Relaxed structures: LiBaAs

Hydrostatic pressure was applied to LiBaAs. The atoms and the lattice relaxed at each pressure.

LiBaAs (P-6m2), relaxed in PBEsol (GPAW):
{"group": "P-6m2", "cell": {"a": 4.5, "c": 4.53}, "sites": [["As", "1d", "1/3", "2/3", 0.5], ["Ba", "1e", "2/3", "1/3", 0], ["Li", "1b", 0, 0, 0.5]]}

LiBaAs (P-6m2), at 0.5 GPa, relaxed in PBEsol (GPAW):
{"group": "P-6m2", "cell": {"a": 4.482, "c": 4.509}, "sites": [["As", "1d", "1/3", "2/3", 0.5], ["Ba", "1e", "2/3", "1/3", 0], ["Li", "1b", 0, 0, 0.5]]}

LiBaAs (P-6m2), at 0.5 GPa, relaxed in r2SCAN (VASP):
{"group": "P-6m2", "cell": {"a": 4.504, "c": 4.574}, "sites": [["As", "1d", "1/3", "2/3", 0.5], ["Ba", "1e", "2/3", "1/3", 0], ["Li", "1b", 0, 0, 0.5]]}

LiBaAs (P-6m2), at 0.5 GPa, relaxed in LDA (SIESTA):
{"group": "P-6m2", "cell": {"a": 4.434, "c": 4.449}, "sites": [["As", "1d", "1/3", "2/3", 0.5], ["Ba", "1e", "2/3", "1/3", 0], ["Li", "1b", 0, 0, 0.5]]}

LiBaAs (P-6m2), at 1 GPa, relaxed in PBEsol (GPAW):
{"group": "P-6m2", "cell": {"a": 4.464, "c": 4.489}, "sites": [["As", "1d", "1/3", "2/3", 0.5], ["Ba", "1e", "2/3", "1/3", 0], ["Li", "1b", 0, 0, 0.5]]}

LiBaAs (P-6m2), at 1 GPa, relaxed in r2SCAN (VASP):
{"group": "P-6m2", "cell": {"a": 4.487, "c": 4.552}, "sites": [["As", "1d", "1/3", "2/3", 0.5], ["Ba", "1e", "2/3", "1/3", 0], ["Li", "1b", 0, 0, 0.5]]}

LiBaAs (P-6m2), at 1 GPa, relaxed in LDA (SIESTA):
{"group": "P-6m2", "cell": {"a": 4.418, "c": 4.432}, "sites": [["As", "1d", "1/3", "2/3", 0.5], ["Ba", "1e", "2/3", "1/3", 0], ["Li", "1b", 0, 0, 0.5]]}

LiBaAs (P-6m2), at 1.5 GPa, relaxed in PBEsol (GPAW):
{"group": "P-6m2", "cell": {"a": 4.447, "c": 4.47}, "sites": [["As", "1d", "1/3", "2/3", 0.5], ["Ba", "1e", "2/3", "1/3", 0], ["Li", "1b", 0, 0, 0.5]]}

LiBaAs (P-6m2), at 1.5 GPa, relaxed in r2SCAN (VASP):
{"group": "P-6m2", "cell": {"a": 4.469, "c": 4.534}, "sites": [["As", "1d", "1/3", "2/3", 0.5], ["Ba", "1e", "2/3", "1/3", 0], ["Li", "1b", 0, 0, 0.5]]}

LiBaAs (P-6m2), at 1.5 GPa, relaxed in LDA (SIESTA):
{"group": "P-6m2", "cell": {"a": 4.403, "c": 4.415}, "sites": [["As", "1d", "1/3", "2/3", 0.5], ["Ba", "1e", "2/3", "1/3", 0], ["Li", "1b", 0, 0, 0.5]]}
